Relaxed structures: MoSTe

Biaxial strain was applied to MoSTe in the (0001) plane. Positive strain is tensile. Indices refer to the conventional cell of the ordered crystal (R3m). The atoms and the rest of the lattice relaxed, so that the only stress is the imposed one.

MoSTe (R3m), relaxed in vdW-DF-cx (VASP):
{"group": "R3m", "cell": {"a": 3.332, "c": 19.449}, "sites": [["Mo", "3a", 0, 0, 0.0073], ["S", "3a", 0, 0, 0.4164], ["Te", "3a", 0, 0, 0.2423]]}

MoSTe (R3m), -1.2% biaxial strain in the (0001) plane, relaxed in PBE+D3(BJ) (our DFT code):
{"group": "R3m", "cell": {"a": 3.288, "c": 19.277}, "sites": [["Mo", "3a", 0, 0, 0.9925], ["S", "3a", 0, 0, 0.5822], ["Te", "3a", 0, 0, 0.7593]]}

MoSTe (R3m), -1.2% biaxial strain in the (0001) plane, relaxed in vdW-DF-cx (SIESTA):
{"group": "R3m", "cell": {"a": 3.316, "c": 19.719}, "sites": [["Mo", "3a", 0, 0, 0.0075], ["S", "3a", 0, 0, 0.4165], ["Te", "3a", 0, 0, 0.242]]}

MoSTe (R3m), +1.2% biaxial strain in the (0001) plane, relaxed in PBE+D3(BJ) (our DFT code):
{"group": "R3m", "cell": {"a": 3.367, "c": 18.984}, "sites": [["Mo", "3a", 0, 0, 0.0075], ["S", "3a", 0, 0, 0.4176], ["Te", "3a", 0, 0, 0.2409]]}

MoSTe (R3m), +1.2% biaxial strain in the (0001) plane, relaxed in vdW-DF-cx (SIESTA):
{"group": "R3m", "cell": {"a": 3.396, "c": 19.414}, "sites": [["Mo", "3a", 0, 0, 0.0076], ["S", "3a", 0, 0, 0.4162], ["Te", "3a", 0, 0, 0.2422]]}

MoSTe (R3m), +2.4% biaxial strain in the (0001) plane, relaxed in PBE+D3(BJ) (our DFT code):
{"group": "R3m", "cell": {"a": 3.407, "c": 18.843}, "sites": [["Mo", "3a", 0, 0, 0.0076], ["S", "3a", 0, 0, 0.4174], ["Te", "3a", 0, 0, 0.241]]}

MoSTe (R3m), +2.4% biaxial strain in the (0001) plane, relaxed in vdW-DF-cx (VASP):
{"group": "R3m", "cell": {"a": 3.412, "c": 19.13}, "sites": [["Mo", "3a", 0, 0, 0.0073], ["S", "3a", 0, 0, 0.4163], ["Te", "3a", 0, 0, 0.2424]]}

MoSTe (R3m), +2.4% biaxial strain in the (0001) plane, relaxed in r2SCAN+rVV10 (our DFT code):
{"group": "R3m", "cell": {"a": 3.437, "c": 19.478}, "sites": [["Mo", "3a", 0, 0, 0.007], ["S", "3a", 0, 0, 0.4142], ["Te", "3a", 0, 0, 0.2448]]}

MoSTe (R3m), +2.4% biaxial strain in the (0001) plane, other dimensions held, relaxed in PBE+D3(BJ) (our DFT code):
{"group": "R3m", "cell": {"a": 3.407, "c": 19.128}, "sites": [["Mo", "3a", 0, 0, 0.0074], ["S", "3a", 0, 0, 0.4164], ["Te", "3a", 0, 0, 0.2422]]}

MoSTe (R3m), +2.4% biaxial strain in the (0001) plane, other dimensions held, relaxed in vdW-DF-cx (SIESTA):
{"group": "R3m", "cell": {"a": 3.436, "c": 19.566}, "sites": [["Mo", "3a", 0, 0, 0.9925], ["S", "3a", 0, 0, 0.585], ["Te", "3a", 0, 0, 0.7565]]}
